Relaxed structures: Hf3Ni2Si4

In Hf3Ni2Si4, one Si atom in 12 (3-fold site) was replaced by Al, Ge or As. All runs used one cell of 27 atoms, in which the atoms and the lattice relaxed.

Al substituting for Si (3-fold site) in Hf3Ni2Si4 (C2/m), 1 in 12, relaxed in r2SCAN:
27
Lattice="4.8042 -5.8836 0.0257 -4.8042 -5.8836 -0.0257 2.473 0 -7.1645" pbc="T T T"
Hf 2.504 -7.91 -7.125
Hf 7.257 -5.884 -7.121
Hf 2.504 -3.857 -7.125
Si -0.379 -7.825 -6.679
Si 4.378 -5.884 -6.652
Si -0.379 -3.942 -6.679
Hf 0.457 -9.815 -4.968
Hf 0.479 -5.884 -4.968
Hf 0.457 -1.953 -4.968
Ni -1.523 -7.833 -4.756
Ni -1.523 -3.934 -4.756
Ni 3.269 -5.884 -4.726
Si 2.338 -7.852 -4.184
Si -2.514 -5.884 -4.246
Si 2.338 -3.915 -4.184
Si 0.132 -7.859 -2.96
Si 0.132 -3.908 -2.96
Si 4.949 -5.884 -2.916
Ni -0.827 -5.884 -2.614
Ni 3.99 -7.834 -2.381
Ni 3.99 -3.933 -2.381
Hf 1.992 -9.766 -2.203
Hf 1.991 -5.884 -2.183
Hf 1.992 -2.001 -2.203
Al -1.849 -5.884 -0.569
Si 2.873 -7.841 -0.467
Si 2.873 -3.927 -0.467

Al substituting for Si (3-fold site) in Hf3Ni2Si4 (C2/m), 1 in 12, relaxed in PBEsol:
27
Lattice="4.7724 -5.8815 0.0028 -4.7724 -5.8815 -0.0028 2.4906 0 -7.1401" pbc="T T T"
Hf 2.521 -7.913 -7.109
Hf 7.243 -5.882 -7.116
Hf 2.521 -3.851 -7.109
Si -0.342 -7.823 -6.646
Si 4.377 -5.882 -6.644
Si -0.342 -3.94 -6.646
Hf 0.469 -9.813 -4.94
Hf 0.486 -5.882 -4.937
Hf 0.469 -1.95 -4.94
Ni -1.503 -7.831 -4.747
Ni 3.255 -5.882 -4.737
Ni -1.503 -3.932 -4.747
Si 2.347 -7.85 -4.174
Si -2.471 -5.882 -4.209
Si 2.347 -3.913 -4.174
Si 0.14 -7.858 -2.949
Si 4.927 -5.882 -2.923
Si 0.14 -3.905 -2.949
Ni -0.792 -5.882 -2.565
Ni 3.987 -7.832 -2.37
Ni 3.987 -3.931 -2.37
Hf 1.999 -9.765 -2.206
Hf 2 -5.882 -2.19
Hf 1.999 -1.998 -2.206
Si 2.852 -7.837 -0.475
Al -1.831 -5.882 -0.547
Si 2.852 -3.926 -0.475

Al substituting for Si (3-fold site) in Hf3Ni2Si4 (C2/m), 1 in 12, relaxed in r2SCAN+rVV10:
27
Lattice="4.7881 -5.8754 0.0208 -4.7881 -5.8754 -0.0208 2.4719 0 -7.1478" pbc="T T T"
Hf 2.501 -7.898 -7.112
Hf 7.241 -5.875 -7.109
Hf 2.501 -3.853 -7.112
Si -0.372 -7.816 -6.662
Si -0.372 -3.935 -6.662
Si 4.369 -5.875 -6.64
Hf 0.458 -9.801 -4.953
Hf 0.477 -5.875 -4.953
Hf 0.458 -1.95 -4.953
Ni -1.516 -7.823 -4.746
Ni 3.26 -5.875 -4.719
Ni -1.516 -3.928 -4.746
Si 2.334 -7.841 -4.177
Si -2.498 -5.875 -4.231
Si 2.334 -3.91 -4.177
Si 0.134 -7.848 -2.952
Si 0.134 -3.903 -2.952
Si 4.936 -5.875 -2.911
Ni -0.816 -5.875 -2.595
Ni 3.982 -7.823 -2.376
Ni 3.982 -3.928 -2.376
Hf 1.991 -9.754 -2.201
Hf 1.99 -5.875 -2.181
Hf 1.991 -1.997 -2.201
Al -1.844 -5.875 -0.562
Si 2.863 -7.829 -0.468
Si 2.863 -3.922 -0.468

Al substituting for Si (3-fold site) in Hf3Ni2Si4 (C2/m), 1 in 12, relaxed in HSE06:
27
Lattice="4.8032 -5.8913 0.0385 -4.8032 -5.8913 -0.0385 2.4534 0 -7.1704" pbc="T T T"
Hf 2.482 -7.917 -7.136
Hf 7.237 -5.891 -7.113
Hf 2.482 -3.866 -7.136
Si -0.402 -7.836 -6.691
Si -0.402 -3.946 -6.691
Si 4.356 -5.891 -6.646
Hf 0.438 -9.829 -4.974
Hf 0.454 -5.891 -4.974
Hf 0.438 -1.953 -4.974
Ni -1.544 -7.848 -4.772
Ni -1.544 -3.934 -4.772
Ni 3.248 -5.891 -4.719
Si 2.323 -7.862 -4.184
Si -2.512 -5.891 -4.248
Si 2.323 -3.921 -4.184
Si 0.121 -7.867 -2.97
Si 0.121 -3.915 -2.97
Si 4.946 -5.891 -2.906
Ni -0.817 -5.891 -2.6
Ni 3.988 -7.845 -2.382
Ni 3.988 -3.937 -2.382
Hf 1.993 -9.779 -2.202
Hf 1.99 -5.891 -2.183
Hf 1.993 -2.004 -2.202
Al -1.846 -5.891 -0.574
Si 2.876 -7.85 -0.465
Si 2.876 -3.932 -0.465

Ge substituting for Si (3-fold site) in Hf3Ni2Si4 (C2/m), 1 in 12, relaxed in r2SCAN:
27
Lattice="4.803 -5.8674 0.0166 -4.803 -5.8674 -0.0166 2.4861 0 -7.1691" pbc="T T T"
Hf 2.506 -7.862 -7.155
Hf 2.506 -3.872 -7.155
Hf 7.271 -5.867 -7.135
Si -0.387 -7.839 -6.667
Si 4.406 -5.867 -6.669
Si -0.387 -3.896 -6.667
Hf 0.48 -9.785 -4.975
Hf 0.487 -5.867 -4.96
Hf 0.48 -1.95 -4.975
Ni -1.523 -7.818 -4.778
Ni 3.276 -5.867 -4.77
Ni -1.523 -3.917 -4.778
Si 2.361 -7.826 -4.181
Si -2.481 -5.867 -4.221
Si 2.361 -3.909 -4.181
Si 0.138 -7.838 -2.981
Si 4.931 -5.867 -2.958
Si 0.138 -3.897 -2.981
Ni -0.803 -5.867 -2.531
Ni 4.003 -7.819 -2.37
Ni 4.003 -3.916 -2.37
Hf 1.995 -9.769 -2.196
Hf 2.001 -5.867 -2.19
Hf 1.995 -1.966 -2.196
Si 2.866 -7.822 -0.48
Ge -1.871 -5.867 -0.519
Si 2.866 -3.913 -0.48

Ge substituting for Si (3-fold site) in Hf3Ni2Si4 (C2/m), 1 in 12, relaxed in PBEsol:
27
Lattice="4.7693 -5.8647 -0.0056 -4.7693 -5.8647 0.0056 2.5017 0 -7.1494" pbc="T T T"
Hf 2.518 -7.855 -7.141
Hf 7.256 -5.865 -7.138
Hf 2.518 -3.875 -7.141
Si 4.407 -5.865 -6.663
Si -0.353 -7.837 -6.64
Si -0.353 -3.892 -6.64
Hf 0.491 -9.781 -4.951
Hf 0.491 -1.949 -4.951
Hf 0.493 -5.865 -4.935
Ni -1.505 -7.816 -4.77
Ni 3.262 -5.865 -4.782
Ni -1.505 -3.913 -4.77
Si 2.367 -7.821 -4.172
Si -2.434 -5.865 -4.186
Si 2.367 -3.908 -4.172
Si 0.145 -7.835 -2.972
Si 4.906 -5.865 -2.972
Si 0.145 -3.895 -2.972
Ni -0.765 -5.865 -2.479
Ni 4.001 -7.815 -2.362
Ni 4.001 -3.915 -2.362
Hf 2.003 -9.765 -2.201
Hf 2.007 -5.865 -2.195
Hf 2.003 -1.964 -2.201
Si 2.847 -7.817 -0.49
Ge -1.864 -5.865 -0.5
Si 2.847 -3.912 -0.49

Ge substituting for Si (3-fold site) in Hf3Ni2Si4 (C2/m), 1 in 12, relaxed in r2SCAN+rVV10:
27
Lattice="4.7878 -5.858 0.0122 -4.7878 -5.858 -0.0122 2.4847 0 -7.1536" pbc="T T T"
Hf 2.503 -7.848 -7.141
Hf 7.255 -5.858 -7.125
Hf 2.503 -3.868 -7.141
Si -0.379 -7.827 -6.651
Si 4.399 -5.858 -6.657
Si -0.379 -3.889 -6.651
Hf 0.481 -9.769 -4.963
Hf 0.481 -1.947 -4.963
Hf 0.486 -5.858 -4.947
Ni -1.517 -7.806 -4.769
Ni 3.267 -5.858 -4.765
Ni -1.517 -3.91 -4.769
Si 2.357 -7.813 -4.174
Si -2.467 -5.858 -4.208
Si 2.357 -3.903 -4.174
Si 0.139 -7.825 -2.973
Si 4.917 -5.858 -2.955
Si 0.139 -3.891 -2.973
Ni -0.793 -5.858 -2.513
Ni 3.996 -7.806 -2.365
Ni 3.996 -3.91 -2.365
Hf 1.994 -9.754 -2.193
Hf 1.999 -5.858 -2.188
Hf 1.994 -1.962 -2.193
Si 2.857 -7.809 -0.481
Ge -1.868 -5.858 -0.514
Si 2.857 -3.907 -0.481

Ge substituting for Si (3-fold site) in Hf3Ni2Si4 (C2/m), 1 in 12, relaxed in HSE06:
27
Lattice="4.8085 -5.8696 0.0305 -4.8085 -5.8696 -0.0305 2.4682 0 -7.1724" pbc="T T T"
Hf 2.486 -7.861 -7.16
Hf 2.486 -3.878 -7.16
Hf 7.261 -5.87 -7.126
Si -0.413 -7.844 -6.671
Si 4.39 -5.87 -6.659
Si -0.413 -3.895 -6.671
Hf 0.465 -9.789 -4.982
Hf 0.47 -5.87 -4.967
Hf 0.465 -1.95 -4.982
Ni -1.545 -7.824 -4.782
Ni 3.262 -5.87 -4.758
Ni -1.545 -3.915 -4.782
Si 2.347 -7.828 -4.177
Si -2.492 -5.87 -4.23
Si 2.347 -3.911 -4.177
Si 0.131 -7.84 -2.989
Si 4.932 -5.87 -2.951
Si 0.131 -3.899 -2.989
Ni -0.803 -5.87 -2.538
Ni 4.005 -7.822 -2.373
Ni 4.005 -3.917 -2.373
Hf 1.994 -9.774 -2.192
Hf 1.998 -5.87 -2.185
Hf 1.994 -1.965 -2.192
Si 2.873 -7.825 -0.48
Ge -1.875 -5.87 -0.529
Si 2.873 -3.914 -0.48

As substituting for Si (3-fold site) in Hf3Ni2Si4 (C2/m), 1 in 12, relaxed in r2SCAN:
27
Lattice="4.8015 -5.8725 0.0094 -4.8015 -5.8725 -0.0094 2.4963 0 -7.1711" pbc="T T T"
Hf -2.306 -5.872 -7.154
Si -0.385 -7.894 -6.653
Si 4.422 -5.872 -6.681
Si -0.385 -3.851 -6.653
Hf 0.5 -9.804 -4.974
Hf 0.498 -5.872 -4.976
Hf 0.5 -1.941 -4.974
Ni -1.515 -7.828 -4.784
Ni 3.277 -5.872 -4.806
Ni -1.515 -3.917 -4.784
Si 2.378 -7.829 -4.182
Si -2.454 -5.872 -4.2
Si 2.378 -3.916 -4.182
Si 0.137 -7.842 -2.992
Si 4.919 -5.872 -2.976
Si 0.137 -3.903 -2.992
Ni -0.787 -5.872 -2.477
Ni 4.008 -7.83 -2.365
Ni 4.008 -3.915 -2.365
Hf 1.995 -9.781 -2.188
Hf 2.001 -5.872 -2.196
Hf 1.995 -1.964 -2.188
Si 2.865 -7.817 -0.487
As -1.906 -5.872 -0.51
Si 2.865 -3.928 -0.487
Hf 0.009 -7.858 -0.004
Hf 0.009 -3.887 -0.004

As substituting for Si (3-fold site) in Hf3Ni2Si4 (C2/m), 1 in 12, relaxed in PBEsol:
27
Lattice="4.7673 -5.8697 -0.0108 -4.7673 -5.8697 0.0108 2.5086 0 -7.1472" pbc="T T T"
Hf -2.255 -5.87 -7.114
Si 4.421 -5.87 -6.67
Si -0.356 -7.891 -6.624
Si -0.356 -3.849 -6.624
Hf 0.503 -5.87 -4.951
Hf 0.508 -9.8 -4.946
Hf 0.508 -1.939 -4.946
Ni -1.496 -7.825 -4.768
Ni 3.262 -5.87 -4.809
Ni -1.496 -3.915 -4.768
Si 2.381 -7.825 -4.173
Si -2.411 -5.87 -4.169
Si 2.381 -3.914 -4.173
Si 0.145 -7.837 -2.978
Si 4.894 -5.87 -2.985
Si 0.145 -3.902 -2.978
Ni -0.755 -5.87 -2.431
Ni 4.004 -3.914 -2.358
Ni -0.763 -1.956 -2.347
Hf 2.002 -9.777 -2.191
Hf 2.005 -5.87 -2.201
Hf 2.002 -1.963 -2.191
Si 2.847 -7.812 -0.495
As -1.9 -5.87 -0.492
Si 2.847 -3.927 -0.495
Hf 0.004 -7.846 -0.007
Hf 0.004 -3.893 -0.007

As substituting for Si (3-fold site) in Hf3Ni2Si4 (C2/m), 1 in 12, relaxed in r2SCAN+rVV10:
27
Lattice="4.7855 -5.8628 0.006 -4.7855 -5.8628 -0.006 2.493 0 -7.1531" pbc="T T T"
Hf -2.292 -5.863 -7.135
Si 4.413 -5.863 -6.666
Si -0.378 -7.88 -6.636
Si -0.378 -3.845 -6.636
Hf 0.5 -9.787 -4.959
Hf 0.497 -5.863 -4.962
Hf 0.5 -1.938 -4.959
Ni -1.508 -7.815 -4.772
Ni 3.268 -5.863 -4.797
Ni -1.508 -3.911 -4.772
Si 2.373 -7.816 -4.174
Si -2.442 -5.863 -4.187
Si 2.373 -3.909 -4.174
Si 0.139 -7.828 -2.982
Si 4.905 -5.863 -2.971
Si 0.139 -3.897 -2.982
Ni -0.781 -5.863 -2.462
Ni 3.998 -7.817 -2.36
Ni 3.998 -3.908 -2.36
Hf 1.992 -9.765 -2.185
Hf 1.998 -5.863 -2.193
Hf 1.992 -1.961 -2.185
Si 2.855 -7.804 -0.488
As -1.902 -5.863 -0.504
Si 2.855 -3.921 -0.488
Hf 0.008 -7.843 -0.004
Hf 0.008 -3.883 -0.004

As substituting for Si (3-fold site) in Hf3Ni2Si4 (C2/m), 1 in 12, relaxed in HSE06:
27
Lattice="4.8056 -5.871 0.0254 -4.8056 -5.871 -0.0254 2.4744 0 -7.172" pbc="T T T"
Hf -2.326 -5.871 -7.175
Si -0.415 -7.894 -6.655
Si 4.403 -5.871 -6.667
Si -0.415 -3.848 -6.655
Hf 0.485 -9.8 -4.981
Hf 0.482 -5.871 -4.986
Hf 0.485 -1.942 -4.981
Ni -1.536 -7.828 -4.783
Ni 3.261 -5.871 -4.792
Ni -1.536 -3.914 -4.783
Si 2.363 -7.826 -4.175
Si -2.47 -5.871 -4.21
Si 2.363 -3.916 -4.175
Si 0.131 -7.839 -2.999
Si 4.918 -5.871 -2.968
Si 0.131 -3.903 -2.999
Ni -0.793 -5.871 -2.488
Ni 4.006 -7.829 -2.368
Ni 4.006 -3.913 -2.368
Hf 1.99 -9.783 -2.18
Hf 1.995 -5.871 -2.189
Hf 1.99 -1.958 -2.18
Si 2.87 -7.815 -0.486
As -1.911 -5.871 -0.52
Si 2.87 -3.927 -0.486
Hf 0.006 -7.85 -0.006
Hf 0.006 -3.892 -0.006
